Monoclinic GdIrPt3As6 from first principles

The starting structure is that of SrPt4As6 (C2/c), with Sr replaced by Gd, and the Pt on one of its sites replaced by Ir.

Method
VASP relaxed the atoms and the lattice in PBE+U, with PBE PAW potentials (As, Gd, Ir, Pt), a 520 eV cutoff, Gaussian smearing of 0.1 eV, U = 6 eV on Gd f and 5×5×2 k-points along the computed cell's own vectors. The spins are collinear and spin–orbit coupling is left out, so no moment has an orbital part. An atom's moment is the part within a sphere round it, so the atoms' moments needn't add up to the cell's. In a test, a search of spin orders like the one below ended with antiparallel spins for three in four known antiferromagnets, and with parallel ones for seven in eight ferromagnets.

Computing times, on virtual CPUs of a shared server
Method | k-points | Work | Runs | Total CPU time
PBE+U (VASP) | 5×5×2 | 1 cell of 22 atoms, relaxed | 12 | 27 h
A total includes any relaxation, mostly from another method's geometry, and further runs for band edges, spin states, other properties or references, whose cells and meshes can differ.

The PBE+U formation energy is against the pure elements, each relaxed by the same method, and has no fitted corrections. In a test on known compounds, such values lay typically 0.05 eV per atom from measured enthalpies, and over 0.18 in one case of ten. It doesn't show whether the crystal is stable against other compounds.

Results
Property | Method and value
Net spin moment of the 22-atom cell | PBE+U gives 14.09 μB
Formation energy | PBE+U gives −0.606 eV/atom
Volume | PBE+U gives 19.84 Å³ per atom

In PBE+U the state given has parallel spins, and no gap or one of under 0.1 eV. Its spins started with sizes of 7 μB on Gd. The crystal was first relaxed from a start with parallel spins, and one other pattern of signs was then tried at that geometry. The first state is the one given. The other had antiparallel spins that cancel, and lay within 1 meV per atom of Gd of it, above or below. So small a difference leaves the true order open. The relaxation kept the symmetry of the atoms and their starting spins. Any distortions of under 0.02 Å were then averaged out.

Structure
The crystal is monoclinic, C2/c (No. 15), with a = 8.606 Å, b = 8.478 Å, c = 11.969 Å, β = 91.4°. These and the sites are of the conventional cell, and the computed one has 22 atoms.

Element | Site | Position | Spin moment in PBE+U (μB)
As | 8f | 0.1171, 0.0144, 0.6915 | 0.00
As | 8f | 0.2492, 0.1275, 0.4449 | 0.00
As | 8f | 0.3718, 0.2446, 0.0540 | 0.00
Gd | 4e | 0, 0.4248, 1/4 | 6.89
Ir | 4b | 0, 1/2, 0 | −0.05
Pt | 8f | 0.2739, 0.2210, 0.2496 | −0.02
Pt | 4a | 0, 0, 0 | 0.00